Tetragonal Mg2ScAg from first principles

Mg2ScAg was derived from Mg2ScCu (P4mm) by replacing Cu by Ag.

Method
Our DFT code relaxed the cell in r2SCAN, with our DFT code's soft PAW datasets, plane waves to 500 eV, Gaussian smearing of 0.1 eV. A copy was also relaxed with PBEsol (our DFT code).

Computing times, on virtual CPUs of a shared Intel Xeon server
Method | k-points | One run
r2SCAN (our DFT code) | 12×12×5 | 69 s on 1 CPU
PBEsol (our DFT code) | 12×12×5 | 26 s on 1 CPU
SCAN+rVV10 (VASP) | 12×12×5 | not given
r2SCAN+SOC (our DFT code) | 12×12×5 | 1.9 min on 1 CPU
HSE06 (our DFT code) | 10×10×4 | 1.8 min on 4 CPUs
One run is the wall time to compute the 4-atom cell from scratch, at fixed geometry with those k-points, plus any analysis of its bands, orbitals and charges, which differs between methods.

The plasma energy is the unscreened one, from the bands' slopes on the Fermi surface, which was sampled on a fine grid of its own, and not on the k-mesh. It is not the plasmon's energy, which is shifted by transitions between bands. Among metals that have been measured, Drude fits to optical data mostly come within 10% of such values for simple and noble metals. They are up to about 40% lower for transition metals and their compounds, and lower still for strongly correlated ones. The mean over directions is a root mean square. The resistivity is only the part that phonons cause in a perfect, ordered crystal, by the Boltzmann equation with harmonic phonons and no thermal expansion. In tests, half of 74 compounds measured 1.1 to 2 times r2SCAN's value, or 1.2 to 2.1 times PBEsol's, in part from their defects. A quarter measured more, carbides often several times as much, and a few about a third less than was computed. The mean over directions is the inverse of the mean conductivity, and is near a polycrystal's value.

Properties
Method | Formation energy (eV/atom) | Volume per atom (Å³) | Resistivity from phonons at 300 K (mean over directions), in μΩ cm | Drude plasma energy (mean over directions), in eV
r2SCAN | −0.143 | 20.84 | 15.5 | 4.61
PBEsol | −0.154 | 20.42 | 15.9 | 4.49

It has no band gap in r2SCAN, and the states at the Fermi level are mainly Sc d. It has none in HSE06 either.

Stability
At 0 K, r2SCAN finds no imaginary vibration in a supercell of 128 atoms.

Structure
The crystal is tetragonal (P4mm). Its primitive cell in extended XYZ format, in Å:
4
Lattice="3.4421 0 0 0 3.4421 0 0 0 7.0351" pbc="T T T"
Mg 0 0 3.037
Mg 1.721 1.721 4.897
Sc 0 0 6.88
Ag 1.721 1.721 1.46